Tetragonal Cd2HgZnSe4 from first principles

This crystal was derived from Cd2HgZnTe4 (P-4m2; itself made from HgTe by substitution) by replacing Te by Se.

How was it computed?
VASP relaxed the cell in PBEsol, with PBE PAW potentials (Zn, Se, Cd, Hg), a 450 eV cutoff, Gaussian smearing of 0.02 eV. That geometry also served for the hybrid PBE0@PBE (GPAW). A copy was also relaxed with the machine-learned potential PET-OMAD-S.

Computing times, on virtual CPUs of a shared Intel Xeon server
Method | k-points | One run
PBEsol (VASP) | 6×6×2 | not given
GLLB-SC (GPAW) | 6×6×2 | 64 s on 2 CPUs
PBE0@PBE (GPAW) | 4×4×1 | 71 s on 2 CPUs
PET-OMAD-S | n/a | under 1 s on 1 CPU
One run is the wall time to compute the 8-atom cell from scratch, at fixed geometry with those k-points, plus any analysis of its bands, orbitals and charges, which differs between methods.

Spin-orbit coupling is left out of the properties listed below, though the crystal holds Hg. The thermal expansion is from quasi-harmonic theory to first order, for the perfect crystal. Against 85 measured crystals, PBEsol's mean coefficient was typically 8% off in insulators and 12% in metals, mostly too low, and one time in ten a quarter off or more. The phonons were computed in supercells, with k-meshes of their own. The learned potential's expansion is only a rough guide: typically 10% off PBEsol's, and at times a third or more.

Where are the atoms?
The crystal is tetragonal (P-4m2). Its primitive cell in extended XYZ format, in Å:
8
Lattice="4.2222 0 0 0 4.2222 0 0 0 12.0566" pbc="T T T"
Zn 0 0 6.028
Cd 2.111 2.111 3.159
Cd 2.111 2.111 8.897
Se 0 2.111 4.732
Se 2.111 0 7.324
Se 0 2.111 10.459
Se 2.111 0 1.597
Hg 0 0 0

What is known of its stability?
At 0 K, PBEsol finds no imaginary vibration at the zone centre.

What does the calculation predict?
Method | Band gap (eV) | Formation energy (eV/atom) | Volume per atom (Å³) | Mean linear thermal expansion coefficient at 300 K (10⁻⁶/K)
PBEsol | 0.13 | −0.481 | 26.87 | 4.25
PBE0@PBE | 1.75 | n/a | n/a | n/a
PET-OMAD-S | n/a | n/a | 26.76 | 3.88

The PBEsol gap is so narrow that the bands may be crossed or inverted.